Relaxed structures from a DFT study of interstitial P in HfSiO4 (I41/amd)

They can include metastable forms and reference structures, such as a clean host or a free molecule. Learned potentials proposed many of the starting structures, and made any amorphous part.

A periodic cell (Hf16O64PSi16, charge -3), relaxed in DD-RSH-CAM:
97
Lattice="6.5812 -6.5812 5.9708 6.5812 6.5812 5.9708 -6.5812 -6.5812 5.9708" pbc="T T T"
P 1.242 0.31 1.222
O -1.189 -1.64 2.63
O 1.199 -2.03 2.71
Si 0.004 -1.734 3.721
Hf 3.284 1.657 3.72
O 3.252 -2.781 4.074
O 3.191 -0.412 4.163
O -0.07 -2.898 4.85
O 0.054 -0.502 4.77
Si 3.268 -1.646 5.205
Hf 0.078 -4.976 5.289
O 4.464 -4.571 5.346
O -4.365 -4.598 5.467
O 4.507 1.614 5.648
O -2.066 -5.017 5.655
O 2.221 -5.03 5.692
O 2.104 1.628 5.685
O 2.086 -1.709 6.307
O 4.489 -1.626 6.263
Si -3.34 -5.027 6.735
Si 3.645 -5.027 6.723
Hf -0.003 -1.672 6.698
Hf 6.583 -1.667 6.703
Si 3.312 1.609 6.737
Hf 6.543 4.817 6.677
O 5.315 -5.617 7.064
O 0.032 -3.759 7.148
O 6.608 0.398 7.149
O 6.562 2.769 7.117
O 0.038 -6.167 7.182
O 6.6 -3.603 7.213
O 3.143 -6.183 7.841
O -3.337 -3.759 7.801
O 3.438 -3.776 7.785
O 3.319 0.387 7.786
O 3.32 2.826 7.794
O -2.775 -6.094 7.91
Hf -3.37 -8.173 8.184
Hf 3.284 -8.212 8.208
Si 0.017 -4.948 8.239
Si 6.489 -4.937 8.189
Hf 3.302 -1.698 8.199
Si 6.59 1.597 8.229
O -1.217 -8.279 8.624
O 1.199 -8.27 8.63
O -1.214 -1.701 8.585
O 1.198 -1.687 8.635
O 5.371 -1.603 8.64
O 7.794 -1.622 8.671
O 1.226 -4.923 9.305
O 5.393 1.613 9.293
O 7.785 1.615 9.313
O -1.145 -4.857 9.354
O 5.388 -4.929 9.414
O 7.734 -4.701 9.43
Si -0.015 -8.26 9.694
Hf 3.308 -4.969 9.685
Si -0.033 -1.671 9.683
Si 6.57 -1.637 9.719
Hf 3.312 1.653 9.733
Hf 9.879 1.685 9.689
O 3.384 -9.383 10.053
O 3.355 -2.888 10.062
O 9.889 -2.851 10.121
O 3.224 -0.483 10.148
O 9.903 -0.452 10.115
O 3.284 -7.018 10.152
O -0.005 -7.029 10.743
O -0.125 -0.476 10.742
O 0.017 -9.435 10.782
O -0.033 -2.88 10.759
O 6.51 -2.809 10.824
O 6.585 -0.435 10.798
Si 3.299 -8.246 11.19
Hf 0.013 -4.965 11.189
Hf 6.609 -4.928 11.174
Si 3.286 -1.727 11.174
Si 9.845 -1.648 11.189
Hf -0.038 -11.539 11.267
O 4.499 -4.959 11.641
O 2.088 -4.948 11.615
O 2.085 -1.986 12.194
O 2.088 -8.242 12.257
O 4.494 -8.247 12.268
O 8.633 -1.676 12.251
O 11.033 -1.682 12.278
O 4.473 -1.642 12.263
Si 3.291 -4.953 12.696
Hf 6.549 -1.664 12.705
O 6.617 -6.192 13.071
O 6.608 -3.759 13.096
O 3.254 -6.184 13.736
O 3.311 -3.755 13.77
Hf 3.274 -8.256 14.176
Si 6.608 -4.987 14.155
O 5.37 -5.013 15.152
O 7.812 -4.995 15.211

A periodic cell (Hf16O64PSi16, charge -4, net moment 1 μB), relaxed in DD-RSH-CAM:
97
Lattice="6.5812 -6.5812 5.9708 6.5812 6.5812 5.9708 -6.5812 -6.5812 5.9708" pbc="T T T"
P 1.342 0.297 1.283
O -1.22 -1.654 2.646
O 1.16 -2.05 2.703
Si -0.013 -1.733 3.721
Hf 3.281 1.634 3.69
O 3.238 -2.784 4.088
O 3.226 -0.409 4.205
O 0.048 -0.501 4.771
O -0.076 -2.892 4.858
Si 3.275 -1.658 5.218
Hf 0.071 -4.971 5.283
O 4.467 -4.592 5.342
O -4.385 -4.573 5.44
O -2.071 -5.007 5.633
O 2.219 -5.025 5.695
O 2.09 1.617 5.692
O 4.504 1.614 5.653
O 2.087 -1.713 6.316
O 4.491 -1.644 6.281
Si -3.348 -5.061 6.722
Si 3.651 -5.036 6.713
Hf -0.004 -1.668 6.7
Hf 6.588 -1.675 6.71
Si 3.305 1.603 6.729
Hf 6.553 4.855 6.705
O 5.36 -5.654 7.055
O 0.023 -3.754 7.148
O 6.555 2.774 7.114
O 0.05 -6.157 7.177
O 6.599 -3.617 7.226
O 6.604 0.399 7.153
O 3.157 -6.188 7.832
O -3.337 -3.764 7.783
O 3.452 -3.787 7.782
O 3.319 0.383 7.782
O 3.31 2.819 7.788
O -2.676 -6.069 7.926
Hf 3.281 -8.223 8.201
Hf -3.392 -8.119 8.199
Si 6.512 -4.978 8.186
Si 0.016 -4.942 8.24
Hf 3.304 -1.703 8.202
Si 6.586 1.604 8.226
O -1.191 -8.256 8.623
O 1.212 -8.266 8.638
O -1.209 -1.683 8.594
O 1.197 -1.681 8.636
O 5.37 -1.601 8.646
O 7.79 -1.626 8.672
O 1.236 -4.919 9.291
O 5.383 1.622 9.285
O 7.773 1.61 9.319
O 5.391 -4.941 9.408
O -1.127 -4.828 9.369
O 7.724 -4.677 9.445
Si -0.005 -8.245 9.7
Hf 3.314 -4.97 9.686
Si -0.027 -1.658 9.694
Si 6.569 -1.636 9.721
Hf 3.295 1.659 9.727
Hf 9.88 1.695 9.677
O 3.383 -9.38 10.049
O 3.354 -2.887 10.059
O 9.888 -2.859 10.114
O 3.224 -0.487 10.135
O 9.894 -0.46 10.112
O 3.283 -7.02 10.153
O 0.002 -7.014 10.749
O 0.017 -9.414 10.793
O -0.032 -2.867 10.759
O 6.5 -2.802 10.828
O -0.095 -0.459 10.753
O 6.585 -0.433 10.797
Si 3.298 -8.249 11.188
Hf 0.008 -4.941 11.194
Hf 6.602 -4.92 11.174
Si 3.28 -1.725 11.175
Si 9.843 -1.658 11.185
Hf 0.014 -11.532 11.303
O 2.083 -4.959 11.602
O 4.489 -4.96 11.643
O 2.072 -1.994 12.175
O 8.629 -1.683 12.247
O 4.476 -1.638 12.249
O 4.495 -8.252 12.266
O 2.088 -8.247 12.256
O 11.029 -1.682 12.274
Si 3.275 -4.963 12.697
Hf 6.535 -1.662 12.714
O 6.611 -6.19 13.06
O 6.6 -3.755 13.089
O 3.238 -6.208 13.722
O 3.263 -3.776 13.77
Si 6.587 -4.986 14.146
Hf 3.274 -8.27 14.178
O 5.327 -5.022 15.099
O 7.799 -4.995 15.187

A periodic cell (Hf16O64PSi16, charge -5), relaxed in DD-RSH-CAM:
97
Lattice="6.5812 -6.5812 5.9708 6.5812 6.5812 5.9708 -6.5812 -6.5812 5.9708" pbc="T T T"
P 1.343 0.337 1.396
O 1.179 -2.025 2.692
O -1.219 -1.662 2.658
Hf 3.213 1.611 3.601
Si 0.005 -1.719 3.717
O 3.209 -2.845 4.155
O 3.225 -0.419 4.189
O 0.045 -0.49 4.773
O -0.053 -2.883 4.852
Si 3.267 -1.667 5.199
Hf 0.089 -4.967 5.278
O -4.374 -4.666 5.43
O 4.482 -4.62 5.354
O -2.027 -5.017 5.607
O 2.222 -5.04 5.709
O 2.068 1.61 5.716
O 4.52 1.601 5.679
O 2.085 -1.688 6.324
O 4.488 -1.644 6.277
Si -3.305 -5.202 6.687
Si 3.649 -5.045 6.718
Hf 0 -1.665 6.699
Hf 6.576 -1.682 6.707
Si 3.305 1.601 6.72
Hf 6.583 4.867 6.715
O 5.364 -5.67 7.064
O 0.027 -3.746 7.145
O 6.562 2.778 7.114
O 0.07 -6.15 7.181
O 6.592 -3.641 7.215
O 6.612 0.391 7.156
O -3.361 -3.807 7.725
O 3.161 -6.194 7.84
O 3.449 -3.79 7.785
O 3.323 0.386 7.782
O 3.31 2.82 7.785
Hf -3.419 -7.903 8.035
O -2.519 -6.005 7.972
Hf 3.284 -8.225 8.2
Si 6.467 -4.975 8.233
Si 0.009 -4.931 8.245
Hf 3.301 -1.703 8.202
Si 6.597 1.605 8.219
O -1.199 -8.266 8.609
O 1.21 -8.271 8.643
O -1.214 -1.677 8.597
O 1.187 -1.68 8.639
O 5.375 -1.615 8.642
O 7.786 -1.637 8.663
O 1.238 -4.914 9.29
O 5.392 1.627 9.27
O 7.778 1.607 9.318
O 5.344 -4.901 9.43
O -1.105 -4.774 9.391
O 7.676 -4.614 9.476
Si -0.02 -8.254 9.693
Hf 3.292 -4.95 9.713
Si -0.035 -1.654 9.7
Si 6.572 -1.638 9.722
Hf 3.309 1.65 9.71
Hf 9.888 1.724 9.678
O 3.366 -9.391 10.056
O 3.327 -2.856 10.071
O 9.874 -2.861 10.094
O 3.231 -0.48 10.086
O 9.896 -0.462 10.113
O 3.281 -7.022 10.157
O -0.008 -7.025 10.747
O 0.017 -9.43 10.787
O -0.056 -2.851 10.772
O 6.505 -2.791 10.84
O -0.074 -0.45 10.762
O 6.594 -0.426 10.786
Si 3.293 -8.254 11.188
Hf -0.014 -4.934 11.192
Hf 6.591 -4.904 11.194
Si 3.254 -1.662 11.192
Si 9.848 -1.666 11.175
Hf 0.028 -11.544 11.315
O 2.075 -4.965 11.61
O 4.48 -4.965 11.654
O 2.018 -2.039 12.142
O 2.08 -8.259 12.249
O 4.504 -1.691 12.214
O 8.637 -1.691 12.248
O 4.494 -8.263 12.262
O 11.036 -1.688 12.27
Si 3.267 -4.963 12.713
Hf 6.534 -1.658 12.716
O 6.595 -6.191 13.074
O 6.598 -3.756 13.096
O 3.239 -6.224 13.721
O 3.274 -3.777 13.777
Hf 3.269 -8.305 14.169
Si 6.593 -4.983 14.154
O 5.355 -5.018 15.134
O 7.812 -4.99 15.179

A periodic cell (Hf16O64PSi16, charge -5, net moment 2 μB), relaxed in DD-RSH-CAM:
97
Lattice="6.5812 -6.5812 5.9708 6.5812 6.5812 5.9708 -6.5812 -6.5812 5.9708" pbc="T T T"
P 1.43 0.313 1.422
O 1.17 -2.043 2.709
O -1.222 -1.645 2.659
Hf 3.17 1.596 3.532
Si -0.002 -1.72 3.723
O 3.238 -2.805 4.104
O 3.232 -0.42 4.187
O 0.059 -0.489 4.774
O -0.072 -2.882 4.859
Si 3.276 -1.656 5.207
Hf 0.062 -4.964 5.281
O 4.483 -4.614 5.35
O -4.385 -4.612 5.442
O -2.067 -5.012 5.603
O 2.222 -5.027 5.696
O 2.083 1.608 5.694
O 4.568 1.582 5.756
O 2.089 -1.71 6.314
O 4.49 -1.639 6.279
Si -3.335 -5.099 6.726
Si 3.648 -5.052 6.707
Hf -0.004 -1.662 6.702
Hf 6.588 -1.668 6.71
Si 3.305 1.594 6.722
Hf 6.56 4.902 6.723
O 5.382 -5.711 7.053
O 0.007 -3.751 7.148
O 6.586 2.79 7.12
O 0.07 -6.153 7.171
O 6.557 -3.623 7.221
O 6.634 0.393 7.171
O -3.246 -3.727 7.714
O 3.159 -6.198 7.828
O 3.459 -3.798 7.772
O 3.29 0.378 7.795
O 3.288 2.813 7.794
O -2.562 -6.103 7.866
Hf 3.286 -8.233 8.195
Hf -3.367 -8.104 8.167
Si 6.491 -4.983 8.197
Si -0.005 -4.942 8.245
Hf 3.303 -1.706 8.198
Si 6.596 1.617 8.221
O -1.174 -8.273 8.624
O 1.223 -8.266 8.643
O -1.2 -1.654 8.599
O 1.198 -1.683 8.638
O 5.364 -1.597 8.645
O 7.783 -1.637 8.669
O 1.232 -4.91 9.278
O 5.385 1.63 9.271
O 7.772 1.619 9.33
O 5.351 -4.949 9.405
O -1.137 -4.829 9.379
O 7.647 -4.579 9.461
Si 0.007 -8.248 9.706
Hf 3.295 -4.972 9.689
Si -0.021 -1.648 9.704
Si 6.563 -1.633 9.721
Hf 3.294 1.653 9.723
Hf 9.881 1.694 9.681
O 3.383 -9.387 10.058
O 3.345 -2.883 10.055
O 9.866 -2.855 10.086
O 3.223 -0.491 10.129
O 9.894 -0.454 10.122
O 3.272 -7.023 10.152
O 0.027 -9.417 10.798
O 0.01 -7.017 10.753
O -0.042 -2.854 10.763
O 6.469 -2.783 10.842
O -0.062 -0.445 10.764
O 6.583 -0.423 10.789
Si 3.3 -8.248 11.191
Hf -0.025 -4.928 11.198
Hf 6.592 -4.903 11.178
Si 3.265 -1.721 11.178
Si 9.835 -1.674 11.173
Hf 0.043 -11.539 11.343
O 2.077 -4.96 11.597
O 4.481 -4.961 11.653
O 2.049 -1.998 12.161
O 4.475 -1.669 12.241
O 8.618 -1.693 12.238
O 2.089 -8.257 12.255
O 4.507 -8.221 12.255
O 11.014 -1.691 12.272
Si 3.261 -4.963 12.7
Hf 6.534 -1.653 12.715
O 6.614 -6.188 13.069
O 6.6 -3.752 13.093
O 3.221 -6.21 13.722
O 3.253 -3.772 13.767
Hf 3.278 -8.28 14.183
Si 6.579 -4.981 14.153
O 5.302 -5.023 15.076
O 7.786 -4.988 15.198

A periodic cell (Hf16O64PSi16, charge -5), relaxed in r2SCAN:
97
Lattice="6.5812 -6.5812 5.9708 6.5812 6.5812 5.9708 -6.5812 -6.5812 5.9708" pbc="T T T"
P 1.366 0.319 1.395
O 1.192 -2.044 2.685
O -1.228 -1.659 2.652
Hf 3.225 1.62 3.609
Si 0.008 -1.715 3.715
O 3.198 -2.852 4.146
O 3.208 -0.409 4.17
O 0.05 -0.474 4.776
O -0.052 -2.89 4.854
Si 3.261 -1.663 5.194
Hf 0.088 -4.965 5.28
O 4.485 -4.604 5.347
O -4.387 -4.639 5.43
O -2.019 -5.008 5.606
O 2.2 -5.034 5.706
O 2.06 1.608 5.704
O 4.529 1.595 5.668
O 2.073 -1.685 6.328
O 4.498 -1.638 6.274
Si -3.314 -5.212 6.687
Si 3.642 -5.047 6.715
Hf 0 -1.667 6.7
Hf 6.574 -1.685 6.704
Si 3.305 1.6 6.718
Hf 6.578 4.876 6.724
O 5.365 -5.702 7.052
O 0.024 -3.735 7.143
O 6.615 0.379 7.149
O 6.556 2.788 7.108
O 0.072 -6.164 7.179
O 6.595 -3.645 7.209
O -3.353 -3.799 7.73
O 3.141 -6.2 7.845
O 3.445 -3.777 7.786
O 3.322 0.374 7.784
O 3.306 2.831 7.785
Hf -3.408 -7.941 8.04
O -2.511 -6.029 7.978
Hf 3.282 -8.225 8.2
Si 6.486 -4.998 8.227
Si 0.005 -4.932 8.245
Hf 3.299 -1.702 8.203
Si 6.595 1.603 8.219
O -1.223 -8.283 8.607
O 1.215 -8.28 8.64
O -1.224 -1.67 8.595
O 1.199 -1.677 8.64
O 5.364 -1.616 8.632
O 7.799 -1.639 8.656
O 1.246 -4.906 9.296
O 5.377 1.628 9.273
O 7.788 1.604 9.322
O 5.343 -4.903 9.426
O -1.121 -4.762 9.398
O 7.698 -4.609 9.475
Si -0.028 -8.259 9.693
Hf 3.294 -4.94 9.716
Si -0.035 -1.649 9.704
Si 6.572 -1.641 9.719
Hf 3.309 1.655 9.71
Hf 9.885 1.719 9.676
O 3.374 -9.397 10.045
O 3.332 -2.854 10.078
O 9.883 -2.869 10.089
O 3.229 -0.46 10.081
O 9.897 -0.444 10.11
O 3.282 -7.005 10.155
O -0.012 -7.014 10.747
O 0.011 -9.447 10.791
O -0.06 -2.854 10.784
O 6.5 -2.805 10.843
O -0.071 -0.43 10.773
O 6.593 -0.419 10.79
Si 3.293 -8.252 11.187
Hf -0.012 -4.93 11.194
Hf 6.593 -4.907 11.189
Si 9.85 -1.663 11.176
Si 3.251 -1.644 11.205
Hf 0.031 -11.542 11.313
O 2.068 -4.957 11.608
O 4.496 -4.959 11.653
O 2.008 -2.058 12.16
O 4.519 -1.697 12.228
O 2.066 -8.259 12.251
O 4.505 -8.263 12.266
O 8.626 -1.693 12.251
O 11.046 -1.691 12.278
Si 3.272 -4.954 12.716
Hf 6.537 -1.661 12.715
O 6.599 -6.204 13.07
O 6.603 -3.748 13.093
O 3.236 -6.232 13.722
O 3.282 -3.753 13.786
Hf 3.272 -8.309 14.166
Si 6.594 -4.986 14.155
O 5.343 -5.024 15.138
O 7.823 -4.995 15.19

A periodic cell (Hf16O64PSi16, charge +4, atomic moments summing to 0.7 μB), relaxed in r2SCAN:
97
Lattice="6.5812 -6.5812 5.9708 6.5812 6.5812 5.9708 -6.5812 -6.5812 5.9708" pbc="T T T"
O 1.252 -1.696 2.644
O -1.222 -1.512 2.6
Si -0.084 -1.542 3.708
Hf 3.254 1.621 3.697
O 2.935 -2.951 4.071
O 3.298 -0.501 4.084
O 0.242 -3.045 4.301
O -0.039 -0.497 4.892
Hf 0.06 -5.077 5.204
Si 3.195 -1.699 5.188
O -4.49 -4.941 5.609
O -2.043 -4.922 5.568
O 2.054 1.59 5.618
O 4.504 1.635 5.553
O 2.111 -5.062 5.712
O 4.542 -4.995 5.684
O 4.463 -1.782 6.202
O 2.01 -1.669 6.299
Si -3.249 -4.893 6.656
Hf 6.56 -1.722 6.69
Si 3.286 1.609 6.673
Hf 6.54 5.036 6.656
Si 3.32 -4.989 6.779
Hf -0.02 -1.6 6.846
O 0.016 -3.727 6.982
O -0.025 -6.192 7.082
O 6.61 -6.153 7.13
O 6.575 -3.741 7.135
O 6.521 0.5 7.09
O -3.258 -6.114 7.741
O 3.321 0.383 7.746
O 6.773 2.917 7.652
O 3.331 -6.2 7.842
O 3.312 -3.754 7.82
O -3.302 -3.719 7.765
P 5.838 1.637 7.84
O 3.29 2.814 7.788
Hf -3.159 -8.069 8.092
Si -0.003 -4.925 8.091
Hf 3.256 -8.245 8.225
Si 6.566 -4.945 8.23
Hf 3.279 -1.692 8.192
O -1.224 -8.327 8.615
O 1.205 -8.245 8.604
O 5.358 -1.654 8.565
O 7.783 -1.658 8.579
O -1.229 -1.72 8.655
O 1.194 -1.685 8.659
Si 8.039 3.151 8.96
O -1.217 -4.929 9.182
O 1.202 -4.939 9.196
O 5.362 -4.974 9.33
O 7.784 -5.011 9.293
O 5.407 1.448 9.284
O 7.976 1.574 9.398
Si 0.006 -8.287 9.685
Hf 3.294 -4.953 9.719
Si -0.019 -1.706 9.743
Si 6.571 -1.687 9.657
Hf 3.22 1.614 9.691
Hf 10.003 1.373 9.86
O 3.32 -9.457 10.09
O 3.292 -7.019 10.14
O 3.255 -2.877 10.105
O 9.823 -2.949 10.091
O 9.911 -0.572 10.139
O 3.291 -0.441 10.077
O 6.571 -2.898 10.748
O 0.031 -9.481 10.783
O -0.035 -7.064 10.751
O 6.603 -0.492 10.761
O -0.057 -0.446 10.779
Hf -0.007 -5.03 10.943
O -0.001 -2.901 10.871
Hf 0.036 -11.518 11.204
Si 3.296 -8.25 11.193
Hf 6.546 -4.931 11.224
Si 9.867 -1.791 11.213
Si 3.265 -1.649 11.159
O 1.976 -4.998 11.583
O 4.426 -4.842 11.692
O 4.5 -1.663 12.243
O 4.533 -8.294 12.259
O 2.069 -8.232 12.266
O 11.093 -1.768 12.275
O 8.658 -1.708 12.281
O 2.057 -1.582 12.253
Hf 6.611 -1.69 12.645
Si 3.153 -4.957 12.705
O 6.534 -6.153 13.137
O 6.596 -3.731 13.084
O 3.323 -6.142 13.802
O 2.837 -3.664 13.774
Hf 3.263 -8.271 14.152
Si 6.569 -4.921 14.184
O 7.781 -4.968 15.262
O 5.356 -4.863 15.263
